Crystal record: WTi2IrO8 (Cmm2)

The starting structure is that of IrO2 (P4_2/mnm), with 1/2 of the Ir replaced by Ti and 1/4 of the Ir replaced by W in one ordered arrangement.

Our DFT code relaxed the cell in r2SCAN, with our DFT code's soft PAW datasets, plane waves to 500 eV, Gaussian smearing of 0.1 eV. That geometry also served for the hybrid HISS (our DFT code). A copy was also relaxed with PBEsol (our DFT code) and the machine-learned potential MACE-MPA-0.

Computing times, on virtual CPUs of a shared AMD EPYC server
Method | k-points | One run
r2SCAN (our DFT code) | 7×7×6 | 88 s on 1 CPU
r2SCAN (VASP) | 7×7×6 | not given
PBEsol (our DFT code) | 7×7×6 | 58 s on 1 CPU
r2SCAN (our DFT code, second run) | 7×7×6 | 66 s on 1 CPU
HISS (our DFT code) | 7×7×6 | 81 s on 6 CPUs
HSE06 (our DFT code) | 7×7×6 | 1.9 min on 6 CPUs
MACE-MPA-0 | n/a | under 1 s on 1 CPU
PBEsol+DMFT (w2dynamics) | 8×8×6 | not given
One run is the wall time to compute the 12-atom cell from scratch, at fixed geometry with those k-points, plus any analysis of its bands, orbitals and charges, which differs between methods. DMFT's k-points and times are for primitive cells, which can have fewer atoms, and one run covers its bands and all the iterations of its loop.

HISS tends to make a metal's bands too wide and its moments too large, so a GGA is often nearer to measurement. HISS is a doubly range-separated hybrid on PBE, with exact exchange only at middle range. The density of states is a broadened average over interpolated bands, and can be 20% or more from the value at the Fermi level itself.

data_WTi2IrO8
_symmetry_space_group_name_H-M 'Cmm2'
_symmetry_Int_Tables_number 35
_cell_length_a 6.613
_cell_length_b 6.648
_cell_length_c 5.863
_cell_angle_alpha 90
_cell_angle_beta 90
_cell_angle_gamma 90
loop_
_atom_site_label
_atom_site_fract_x
_atom_site_fract_y
_atom_site_fract_z
O1 0 0.2998 0.0068
O2 0.2063 0 0.7607
O3 0 0.3029 0.4975
O4 0.206 0 0.2457
Ti1 0 0.5 0.7443
Ti2 0 0 0.9805
W1 0 0.5 0.2508
Ir1 0 0 0.5029

Property | Method and value
Formation energy (eV/atom) | r2SCAN gives −2.436, PBEsol gives −2.295
Bulk modulus (GPa) | PBEsol gives 250, MACE-MPA-0 gives 204
Density of states within 0.4 eV of E_F (states/eV per atom) | r2SCAN gives 0.21, PBEsol gives 0.20, HISS gives 0.12
Shear modulus (GPa) | PBEsol gives 101, MACE-MPA-0 gives 70

At 0 K, PBEsol finds no imaginary vibration at the zone centre.